Relaxed structures: Zn4SSe3

In Zn4SSe3, every Zn atom was replaced by Mg or Cd. Each began in the structure of Zn4SSe3, and the atoms and the lattice relaxed within its symmetry.

Mg4SSe3 (I-42m), relaxed in r2SCAN:
{"group": "I-42m", "cell": {"a": 5.877, "c": 11.738}, "sites": [["Mg", "8i", 0.242, 0.242, 0.1218], ["S", "2a", 0, 0, 0], ["Se", "2b", 0, 0, 0.5], ["Se", "4d", 0, 0.5, 0.25]]}

Cd4SSe3 (I-42m), relaxed in r2SCAN:
{"group": "I-42m", "cell": {"a": 6.07, "c": 12.132}, "sites": [["Cd", "8i", 0.2427, 0.2427, 0.122], ["S", "2a", 0, 0, 0], ["Se", "2b", 0, 0, 0.5], ["Se", "4d", 0, 0.5, 0.25]]}

Cd4SSe3 (I-42m), relaxed in PBEsol:
{"group": "I-42m", "cell": {"a": 6.018, "c": 12.028}, "sites": [["Cd", "8i", 0.2425, 0.2425, 0.1219], ["S", "2a", 0, 0, 0], ["Se", "2b", 0, 0, 0.5], ["Se", "4d", 0, 0.5, 0.25]]}
